Relaxed structures: YAuSi

Films of YAuSi with (11-20) faces were cut to different thicknesses. Each has the bulk's composition, and bare surfaces. Indices refer to the conventional cell of the ordered crystal (P-6m2). The in-plane lattice was held at the bulk's, and all atoms relaxed.

The (11-20) surface of YAuSi (P-6m2), 4.3 Å film, relaxed in r2SCAN:
6
Lattice="4.0458 0 0 0 7.3059 0 0 0 15.1338" pbc="T T F"
Au 2.023 1.208 6.427
Si 2.023 6.014 6.514
Y 0 3.737 6.841
Y 0 0.084 8.292
Si 2.023 2.361 8.62
Au 2.023 4.861 8.707

The (11-20) surface of YAuSi (P-6m2), 4.3 Å film, relaxed in PBEsol:
6
Lattice="3.7616 0 0 0 7.3917 0 0 0 15.1338" pbc="T T F"
Au 1.881 1.234 6.449
Si 1.881 6.116 6.459
Y 0 3.737 6.76
Y 0 0.041 8.374
Si 1.881 2.42 8.675
Au 1.881 4.93 8.685

The (11-20) surface of YAuSi (P-6m2), 4.3 Å film, relaxed in r2SCAN+SOC:
6
Lattice="4.0557 0 0 0 7.2805 0 0 0 15.1338" pbc="T T F"
Au 2.028 1.206 6.482
Si 2.028 6.011 6.481
Y 0 3.704 6.816
Y 0 0.063 8.317
Si 2.028 2.371 8.653
Au 2.028 4.846 8.652

The (11-20) surface of YAuSi (P-6m2), 6.4 Å film, relaxed in r2SCAN:
9
Lattice="4.0458 0 0 0 7.3059 0 0 0 17.2676" pbc="T T F"
Si 2.023 5.946 6.308
Au 2.023 1.064 6.663
Y 0 3.763 6.723
Si 2.023 2.605 8.634
Au 2.023 5.081 8.634
Y 0 7.295 8.634
Y 0 3.763 10.544
Au 2.023 1.064 10.605
Si 2.023 5.946 10.959

The (11-20) surface of YAuSi (P-6m2), 6.4 Å film, relaxed in PBEsol:
9
Lattice="3.7616 0 0 0 7.3917 0 0 0 17.2676" pbc="T T F"
Si 1.881 6.084 6.333
Au 1.881 1.143 6.595
Y 0 3.737 6.635
Y 0 0.004 8.634
Si 1.881 2.579 8.634
Au 1.881 5.056 8.634
Y 0 3.737 10.633
Au 1.881 1.143 10.673
Si 1.881 6.084 10.935

The (11-20) surface of YAuSi (P-6m2), 6.4 Å film, relaxed in r2SCAN+SOC:
9
Lattice="4.0557 0 0 0 7.2805 0 0 0 17.2676" pbc="T T F"
Si 2.028 5.936 6.323
Au 2.028 1.071 6.674
Y 0 3.738 6.722
Si 2.028 2.591 8.634
Au 2.028 5.051 8.634
Y 0 7.27 8.634
Y 0 3.738 10.546
Au 2.028 1.071 10.594
Si 2.028 5.936 10.945

The (11-20) surface of YAuSi (P-6m2), 8.5 Å film, relaxed in r2SCAN:
12
Lattice="4.0458 0 0 0 7.3059 0 0 0 19.4014" pbc="T T F"
Si 2.023 5.94 6.44
Au 2.023 1.044 6.647
Y 0 3.755 6.732
Si 2.023 2.54 8.566
Y 0 0 8.686
Au 2.023 4.986 8.748
Au 2.023 1.333 10.653
Y 0 3.653 10.716
Si 2.023 6.193 10.836
Y 0 0.102 12.669
Au 2.023 4.697 12.754
Si 2.023 2.287 12.961

The (11-20) surface of YAuSi (P-6m2), 8.5 Å film, relaxed in PBEsol:
12
Lattice="3.7616 0 0 0 7.3917 0 0 0 19.4014" pbc="T T F"
Si 1.881 6.056 6.402
Au 1.881 1.102 6.581
Y 0 3.744 6.644
Si 1.881 2.556 8.578
Y 0 -0.001 8.654
Au 1.881 5.022 8.717
Au 1.881 1.326 10.684
Y 0 3.695 10.747
Si 1.881 6.251 10.824
Y 0 0.048 12.758
Au 1.881 4.798 12.821
Si 1.881 2.36 13

The (11-20) surface of YAuSi (P-6m2), 8.5 Å film, relaxed in r2SCAN+SOC:
12
Lattice="4.0557 0 0 0 7.2805 0 0 0 19.4014" pbc="T T F"
Si 2.028 5.927 6.45
Au 2.028 1.05 6.661
Y 0 3.734 6.737
Si 2.028 2.526 8.581
Y 0 0.003 8.684
Au 2.028 4.962 8.741
Au 2.028 1.321 10.66
Y 0 3.643 10.717
Si 2.028 6.166 10.821
Y 0 0.093 12.665
Au 2.028 4.69 12.741
Si 2.028 2.287 12.952

The (11-20) surface of YAuSi (P-6m2), 10.7 Å film, relaxed in r2SCAN:
15
Lattice="4.0458 0 0 0 7.3059 0 0 0 21.5352" pbc="T T F"
Si 2.023 5.917 6.346
Au 2.023 1.021 6.673
Y 0 3.681 6.747
Si 2.023 2.532 8.649
Y 0 0.018 8.692
Au 2.023 4.994 8.663
Au 2.023 1.29 10.768
Y 0 3.723 10.768
Si 2.023 6.15 10.768
Y 0 0.018 12.843
Si 2.023 2.532 12.886
Au 2.023 4.994 12.872
Y 0 3.681 14.788
Au 2.023 1.021 14.862
Si 2.023 5.917 15.189

The (11-20) surface of YAuSi (P-6m2), 10.7 Å film, relaxed in PBEsol:
15
Lattice="3.7616 0 0 0 7.3917 0 0 0 21.5352" pbc="T T F"
Si 1.881 6.049 6.366
Au 1.881 1.113 6.592
Y 0 3.704 6.636
Y 0 0.007 8.626
Si 1.881 2.536 8.638
Au 1.881 5.002 8.658
Au 1.881 1.277 10.768
Y 0 3.731 10.768
Si 1.881 6.215 10.768
Y 0 0.007 12.909
Si 1.881 2.536 12.897
Au 1.881 5.002 12.877
Au 1.881 1.113 14.943
Y 0 3.704 14.899
Si 1.881 6.049 15.169

The (11-20) surface of YAuSi (P-6m2), 10.7 Å film, relaxed in r2SCAN+SOC:
15
Lattice="4.0557 0 0 0 7.2805 0 0 0 21.5352" pbc="T T F"
Si 2.028 5.909 6.371
Au 2.028 1.03 6.694
Y 0 3.671 6.75
Y 0 0.012 8.693
Si 2.028 2.52 8.659
Au 2.028 4.965 8.671
Au 2.028 1.279 10.768
Y 0 3.704 10.768
Si 2.028 6.123 10.768
Y 0 0.012 12.842
Si 2.028 2.52 12.876
Au 2.028 4.965 12.864
Au 2.028 1.03 14.841
Y 0 3.671 14.785
Si 2.028 5.909 15.164
